Relaxed structures: Hf2Ti2NbN5

In Hf2Ti2NbN5, a fraction x of the N atoms was replaced by C. Every composition used one cell of 10 atoms with 5 of these sites, and the atoms and the lattice relaxed.

Hf2Ti2NbN5 (Imm2), relaxed in r2SCAN:
{"group": "Imm2", "cell": {"a": 3.106, "b": 4.407, "c": 15.582}, "sites": [["Hf", "2a", 0, 0, 0.0017], ["Hf", "2a", 0, 0, 0.7993], ["N", "2b", 0, 0.5, 0.2013], ["N", "2b", 0, 0.5, 0.4004], ["N", "2b", 0, 0.5, 0.6034], ["N", "2b", 0, 0.5, 0.7996], ["N", "2b", 0, 0.5, 0.9956], ["Nb", "2a", 0, 0, 0.6015], ["Ti", "2a", 0, 0, 0.1984], ["Ti", "2a", 0, 0, 0.3989]]}

Hf2Ti2NbC2N3 (Imm2), relaxed in PBEsol:
{"group": "Imm2", "cell": {"a": 3.119, "b": 4.41, "c": 15.574}, "sites": [["C", "2b", 0, 0.5, 0.1993], ["C", "2b", 0, 0.5, 0.9951], ["Hf", "2a", 0, 0, 0.002], ["Hf", "2a", 0, 0, 0.7988], ["N", "2b", 0, 0.5, 0.4009], ["N", "2b", 0, 0.5, 0.6036], ["N", "2b", 0, 0.5, 0.7994], ["Nb", "2a", 0, 0, 0.6001], ["Ti", "2a", 0, 0, 0.1986], ["Ti", "2a", 0, 0, 0.4022]]}

Hf2Ti2NbC3N2 (Imm2), relaxed in PBEsol:
{"group": "Imm2", "cell": {"a": 3.126, "b": 4.448, "c": 15.574}, "sites": [["C", "2b", 0, 0.5, 0.604], ["C", "2b", 0, 0.5, 0.7999], ["C", "2b", 0, 0.5, 0.9978], ["Hf", "2a", 0, 0, 0.001], ["Hf", "2a", 0, 0, 0.7986], ["N", "2b", 0, 0.5, 0.2003], ["N", "2b", 0, 0.5, 0.3987], ["Nb", "2a", 0, 0, 0.5991], ["Ti", "2a", 0, 0, 0.2012], ["Ti", "2a", 0, 0, 0.3995]]}

Hf2Ti2NbC4N (Imm2), relaxed in PBEsol:
{"group": "Imm2", "cell": {"a": 3.15, "b": 4.424, "c": 15.756}, "sites": [["C", "2b", 0, 0.5, 0.1985], ["C", "2b", 0, 0.5, 0.3994], ["C", "2b", 0, 0.5, 0.6055], ["C", "2b", 0, 0.5, 0.9964], ["Hf", "2a", 0, 0, 0.0008], ["Hf", "2a", 0, 0, 0.7989], ["N", "2b", 0, 0.5, 0.7989], ["Nb", "2a", 0, 0, 0.6003], ["Ti", "2a", 0, 0, 0.1986], ["Ti", "2a", 0, 0, 0.4026]]}

Hf2Ti2NbC5 (Imm2), relaxed in PBEsol:
{"group": "Imm2", "cell": {"a": 3.157, "b": 4.457, "c": 15.763}, "sites": [["C", "2b", 0, 0.5, 0.1976], ["C", "2b", 0, 0.5, 0.4001], ["C", "2b", 0, 0.5, 0.6041], ["C", "2b", 0, 0.5, 0.7993], ["C", "2b", 0, 0.5, 0.9986], ["Hf", "2a", 0, 0, 0.0002], ["Hf", "2a", 0, 0, 0.7991], ["Nb", "2a", 0, 0, 0.6002], ["Ti", "2a", 0, 0, 0.2013], ["Ti", "2a", 0, 0, 0.3995]]}
